Relaxed structures: PtNiCuAl

In PtNiCuAl, every Pt atom was replaced by Rh, Ag or Ir. Each began in the structure of PtNiCuAl, and the atoms and the lattice relaxed within its symmetry.

PtNiCuAl (Pmmm), relaxed in optPBE-vdW (VASP):
{"group": "Pmmm", "cell": {"a": 3.56, "b": 3.804, "c": 3.869}, "sites": [["Al", "1d", 0.5, 0, 0.5], ["Cu", "1f", 0.5, 0.5, 0], ["Ni", "1a", 0, 0, 0], ["Pt", "1g", 0, 0.5, 0.5]]}

PtNiCuAl (Pmmm), relaxed in LDA (SIESTA):
{"group": "Pmmm", "cell": {"a": 3.466, "b": 3.724, "c": 3.753}, "sites": [["Al", "1d", 0.5, 0, 0.5], ["Cu", "1f", 0.5, 0.5, 0], ["Ni", "1a", 0, 0, 0], ["Pt", "1g", 0, 0.5, 0.5]]}

RhNiCuAl (Pmmm), relaxed in PBEsol (VASP):
{"group": "Pmmm", "cell": {"a": 2.968, "b": 3.995, "c": 4.08}, "sites": [["Al", "1d", 0.5, 0, 0.5], ["Cu", "1f", 0.5, 0.5, 0], ["Ni", "1a", 0, 0, 0], ["Rh", "1g", 0, 0.5, 0.5]]}

RhNiCuAl (Pmmm), relaxed in optPBE-vdW (VASP):
{"group": "Pmmm", "cell": {"a": 3.013, "b": 4.05, "c": 4.16}, "sites": [["Al", "1d", 0.5, 0, 0.5], ["Cu", "1f", 0.5, 0.5, 0], ["Ni", "1a", 0, 0, 0], ["Rh", "1g", 0, 0.5, 0.5]]}

RhNiCuAl (Pmmm), relaxed in LDA (SIESTA):
{"group": "Pmmm", "cell": {"a": 2.939, "b": 3.952, "c": 4.036}, "sites": [["Al", "1d", 0.5, 0, 0.5], ["Cu", "1f", 0.5, 0.5, 0], ["Ni", "1a", 0, 0, 0], ["Rh", "1g", 0, 0.5, 0.5]]}

AgNiCuAl (Pmmm), relaxed in PBEsol (VASP):
{"group": "Pmmm", "cell": {"a": 3.537, "b": 3.762, "c": 3.901}, "sites": [["Ag", "1d", 0.5, 0, 0.5], ["Al", "1f", 0.5, 0.5, 0], ["Cu", "1g", 0, 0.5, 0.5], ["Ni", "1a", 0, 0, 0]]}

AgNiCuAl (Pmmm), relaxed in optPBE-vdW (VASP):
{"group": "Pmmm", "cell": {"a": 3.598, "b": 3.826, "c": 3.993}, "sites": [["Ag", "1d", 0.5, 0, 0.5], ["Al", "1f", 0.5, 0.5, 0], ["Cu", "1g", 0, 0.5, 0.5], ["Ni", "1a", 0, 0, 0]]}

AgNiCuAl (Pmmm), relaxed in LDA (SIESTA):
{"group": "Pmmm", "cell": {"a": 3.456, "b": 3.74, "c": 3.876}, "sites": [["Ag", "1d", 0.5, 0, 0.5], ["Al", "1f", 0.5, 0.5, 0], ["Cu", "1g", 0, 0.5, 0.5], ["Ni", "1a", 0, 0, 0]]}

IrNiCuAl (Pmmm), relaxed in r2SCAN (VASP) (doubtful):
{"group": "Pmmm", "cell": {"a": 3.444, "b": 3.756, "c": 3.824}, "sites": [["Al", "1d", 0.5, 0, 0.5], ["Cu", "1f", 0.5, 0.5, 0], ["Ir", "1g", 0, 0.5, 0.5], ["Ni", "1a", 0, 0, 0]]}

IrNiCuAl (Pmmm), relaxed in PBEsol (VASP):
{"group": "Pmmm", "cell": {"a": 3.493, "b": 3.722, "c": 3.777}, "sites": [["Al", "1d", 0.5, 0, 0.5], ["Cu", "1f", 0.5, 0.5, 0], ["Ir", "1g", 0, 0.5, 0.5], ["Ni", "1a", 0, 0, 0]]}

IrNiCuAl (Pmmm), relaxed in optPBE-vdW (VASP):
{"group": "Pmmm", "cell": {"a": 3.527, "b": 3.771, "c": 3.868}, "sites": [["Al", "1d", 0.5, 0, 0.5], ["Cu", "1f", 0.5, 0.5, 0], ["Ir", "1g", 0, 0.5, 0.5], ["Ni", "1a", 0, 0, 0]]}

IrNiCuAl (Pmmm), relaxed in LDA (SIESTA):
{"group": "Pmmm", "cell": {"a": 3.455, "b": 3.687, "c": 3.743}, "sites": [["Al", "1d", 0.5, 0, 0.5], ["Cu", "1f", 0.5, 0.5, 0], ["Ir", "1g", 0, 0.5, 0.5], ["Ni", "1a", 0, 0, 0]]}
